Mg5TaO6 (C2/m)

This crystal was built from Mg5VO6 (C2/m) by replacing V by Ta.

How was it computed?
We optimised the atoms and lattice with plane-wave r2SCAN in VASP, keeping the symmetry. We then ran MVS (VASP) on the result. For comparison we relaxed it with PBEsol (VASP) and the machine-learned potential PET-OMat-S.

Computing times, on virtual CPUs of a shared Intel Xeon server
Method | k-points | One run
r2SCAN (VASP) | 8×8×7 | 2.7 min on 4 CPUs
PBEsol (VASP) | 8×8×7 | 3.6 min on 1 CPU
LAK (VASP) | 8×8×7 | 9.9 min on 2 CPUs
MVS (VASP) | 8×8×7 | 5 min on 2 CPUs
PET-OMat-S | n/a | under 1 s on 1 CPU
One run is the wall time to compute the 12-atom cell from scratch, at fixed geometry with those k-points, plus any analysis of its bands, orbitals and charges, which differs between methods.

MVS is the meta-GGA “made very simple”, a forerunner of SCAN. The density of states is a broadened average over interpolated bands, and can be 20% or more from the value at the Fermi level itself. A review of the runs doubts the band gap, density of states, bulk modulus, shear modulus, formation energy and volume per atom from PBEsol (VASP), r2SCAN (VASP), LAK (VASP) and MVS (VASP), as a missing or small moment may come from starting with too little spin, or none.

Where are the atoms?
The crystal is monoclinic (C2/m). Its primitive cell in fractional coordinates:
a, b, c = 5.394, 5.394, 5.157 Å; α, β, γ = 99.37°, 99.37°, 123.01°
O 0.249 0.249 0.7555
O 0.751 0.751 0.2445
O 0.0717 0.4378 0.2515
O 0.9283 0.5622 0.7485
O 0.5622 0.9283 0.7485
O 0.4378 0.0717 0.2515
Mg 0 0 0
Mg 0.6692 0.3308 0
Mg 0.3308 0.6692 0
Mg 0.8342 0.1658 0.5
Mg 0.1658 0.8342 0.5
Ta 0.5 0.5 0.5

What is known of its stability?
At 0 K, PET-OMat-S finds no imaginary vibration at the zone centre.

What does the calculation predict?
Property | r2SCAN | PBEsol | PET-OMat-S | MVS
Formation energy (eV/atom) | −2.465 | −2.309 | n/a | n/a
Volume per atom (Å³) | 9.85 | 9.80 | 10.28 | n/a
Bulk modulus (GPa) | 160 | 151 | 139 | n/a
Density of states within 0.4 eV of E_F (states/eV per atom) | 0.41 | 0.54 | n/a | 0.33
Shear modulus (GPa) | 90 | 30 | 29 | n/a
Debye temperature from elasticity (K) | 619 | 366 | 361 | n/a

It has no band gap in r2SCAN, and the states at the Fermi level are mainly Ta d. The hybrid HSE06 in the program VASP has no result, as it failed a test of convergence.